Relaxed structures: TaWSSe3

In TaWSSe3, one Se atom in 12 (site 1 of 6) was replaced by P, Br or Sb. All runs used one cell of 24 atoms, in which the atoms and the lattice relaxed.

TaWSSe3 (Cm), relaxed in r2SCAN+D3(BJ):
{"group": "Cm", "cell": {"a": 26.278, "b": 3.34, "c": 5.793, "beta": 102.29}, "sites": [["S", "2a", 0.1852, 0, 0.846], ["S", "2a", 0.3123, 0.5, 0.1484], ["Se", "2a", 0.0621, 0, 0.7274], ["Se", "2a", 0.0637, 0.5, 0.2277], ["Se", "2a", 0.1913, 0.5, 0.351], ["Se", "2a", 0.308, 0, 0.6499], ["Se", "2a", 0.437, 0, 0.7747], ["Se", "2a", 0.4409, 0.5, 0.2749], ["Ta", "2a", 0.3725, 0.5, 0.5302], ["Ta", "2a", 0.3726, 0, 0.0567], ["W", "2a", 0.1272, 0.5, 0.9523], ["W", "2a", 0.1274, 0, 0.4607]]}

P substituting for Se (site 1 of 6) in TaWSSe3 (Cm), 1 in 12, relaxed in r2SCAN+D3(BJ):
24
Lattice="-0.0001 6.6934 -0.0001 1.217 3.3468 -5.6469 -11.9411 -1.673 -5.3693" pbc="T T T"
W -7.763 3.348 -9.382
W -7.758 6.694 -9.382
Se -9.595 1.67 -8.824
Se -9.595 5.024 -8.825
S -6.503 5.019 -8.154
S -6.505 8.369 -8.157
W -8.355 1.674 -6.605
W -8.358 5.02 -6.606
Se -10.161 0.001 -5.982
Se -10.163 3.347 -5.979
Se -3.874 1.673 -5.757
Se -3.76 5.02 -5.713
Se -6.958 3.35 -5.292
Se -6.96 6.691 -5.291
P -0.611 8.367 -5.074
Se -0.55 5.02 -5.035
Ta -2.349 3.257 -4.408
Ta -2.349 6.783 -4.409
S -4.252 -0.015 -2.853
S -4.252 3.361 -2.853
Se -1.062 3.342 -2.187
Se -1.062 6.697 -2.187
Ta -2.961 1.673 -1.689
Ta -2.935 5.02 -1.554

P substituting for Se (site 1 of 6) in TaWSSe3 (Cm), 1 in 12, relaxed in rVV10:
24
Lattice="0.0002 6.7856 0 1.243 3.3928 -5.7262 -12.0482 -1.6967 -5.4132" pbc="T T T"
W -7.816 3.393 -9.478
W -7.81 6.786 -9.477
Se -9.687 1.692 -8.919
Se -9.688 5.094 -8.92
S -6.538 5.088 -8.231
S -6.539 8.484 -8.234
W -8.42 1.697 -6.664
W -8.423 5.089 -6.665
Se -10.263 0.001 -6.036
Se -10.266 3.392 -6.032
Se -3.912 1.696 -5.836
Se -3.822 5.089 -5.81
Se -6.994 3.395 -5.326
Se -6.996 6.783 -5.325
Se -0.498 5.089 -5.099
P -0.623 8.482 -5.135
Ta -2.352 3.328 -4.486
Ta -2.352 6.849 -4.486
S -4.29 -0.007 -2.905
S -4.291 3.399 -2.905
Se -1.057 3.388 -2.211
Se -1.057 6.79 -2.211
Ta -2.992 1.696 -1.686
Ta -2.975 5.088 -1.596

Br substituting for Se (site 1 of 6) in TaWSSe3 (Cm), 1 in 12, relaxed in r2SCAN+D3(BJ):
24
Lattice="0.0002 6.6725 0 1.2039 3.3363 -5.6537 -12.0403 -1.6684 -5.4245" pbc="T T T"
W -7.819 3.336 -9.43
W -7.818 6.673 -9.428
Se -9.653 1.669 -8.862
Se -9.652 5.004 -8.861
S -6.556 5.004 -8.201
S -6.554 8.341 -8.2
W -8.409 1.667 -6.648
W -8.408 5.005 -6.647
Se -10.217 0 -6.02
Se -10.215 3.337 -6.02
Se -3.9 5.004 -5.772
Se -3.785 1.668 -5.733
Se -7.006 3.335 -5.336
Se -7.005 6.674 -5.336
Se -0.558 5.004 -5.057
Br -0.56 8.34 -5.044
Ta -2.458 3.427 -4.38
Ta -2.458 6.581 -4.38
S -4.356 0.01 -2.885
S -4.355 3.326 -2.885
Se -1.123 3.329 -2.198
Se -1.123 6.679 -2.198
Ta -3.016 5.004 -1.762
Ta -3.028 1.668 -1.657

Br substituting for Se (site 1 of 6) in TaWSSe3 (Cm), 1 in 12, relaxed in rVV10:
24
Lattice="0.0009 6.7731 0.0001 1.2307 3.3866 -5.7378 -12.133 -1.695 -5.4686" pbc="T T T"
W -7.863 3.385 -9.536
W -7.862 6.773 -9.535
Se -9.736 1.693 -8.967
Se -9.735 5.078 -8.966
S -6.583 5.079 -8.289
S -6.581 8.466 -8.288
W -8.466 1.692 -6.716
W -8.465 5.08 -6.715
Se -10.31 -0.001 -6.081
Se -10.308 3.386 -6.081
Se -3.937 5.079 -5.859
Se -3.817 1.693 -5.816
Se -7.036 3.383 -5.379
Se -7.035 6.774 -5.378
Se -0.528 5.079 -5.124
Br -0.533 8.465 -5.111
Ta -2.468 3.483 -4.439
Ta -2.468 6.675 -4.439
S -4.395 0.01 -2.925
S -4.394 3.375 -2.925
Se -1.107 3.379 -2.222
Se -1.106 6.779 -2.221
Ta -3.038 5.079 -1.784
Ta -3.049 1.692 -1.678

Sb substituting for Se (site 1 of 6) in TaWSSe3 (Cm), 1 in 12, relaxed in r2SCAN+D3(BJ):
24
Lattice="-0.0001 6.619 -0.0001 1.1981 3.3095 -5.5949 -12.3553 -1.6544 -5.4485" pbc="T T T"
W -8.026 3.31 -9.364
W -8.037 6.619 -9.364
Se -9.871 1.663 -8.802
Se -9.872 4.957 -8.802
S -6.756 4.967 -8.141
S -6.757 8.271 -8.142
W -8.613 1.652 -6.604
W -8.614 4.967 -6.604
Se -10.44 0 -5.997
Se -10.43 3.31 -6.004
Se -4.126 1.655 -5.783
Se -4.028 4.964 -5.733
Se -7.203 3.31 -5.299
Se -7.197 6.618 -5.301
Se -0.695 4.964 -5.048
Sb -0.226 8.273 -4.92
Ta -2.609 3.237 -4.498
Ta -2.609 6.692 -4.499
S -4.448 -0.027 -2.93
S -4.448 3.337 -2.93
Se -1.255 3.303 -2.224
Se -1.256 6.626 -2.225
Ta -3.152 1.655 -1.683
Ta -3.219 4.965 -1.627

Sb substituting for Se (site 1 of 6) in TaWSSe3 (Cm), 1 in 12, relaxed in rVV10:
24
Lattice="0.0002 6.7181 0 1.2272 3.3591 -5.6753 -12.4838 -1.6798 -5.4906" pbc="T T T"
W -8.091 3.359 -9.463
W -8.103 6.717 -9.461
Se -9.976 1.688 -8.898
Se -9.977 5.029 -8.899
S -6.805 5.041 -8.22
S -6.806 8.394 -8.221
W -8.693 1.675 -6.664
W -8.693 5.042 -6.664
Se -10.558 -0.001 -6.053
Se -10.546 3.358 -6.06
Se -4.181 1.68 -5.871
Se -4.075 5.039 -5.82
Se -7.256 3.359 -5.333
Se -7.249 6.716 -5.335
Se -0.678 5.039 -5.113
Sb -0.192 8.398 -4.994
Ta -2.63 3.285 -4.561
Ta -2.63 6.793 -4.562
S -4.496 -0.026 -2.972
S -4.496 3.386 -2.972
Se -1.252 3.353 -2.251
Se -1.252 6.725 -2.251
Ta -3.185 1.68 -1.705
Ta -3.257 5.039 -1.648
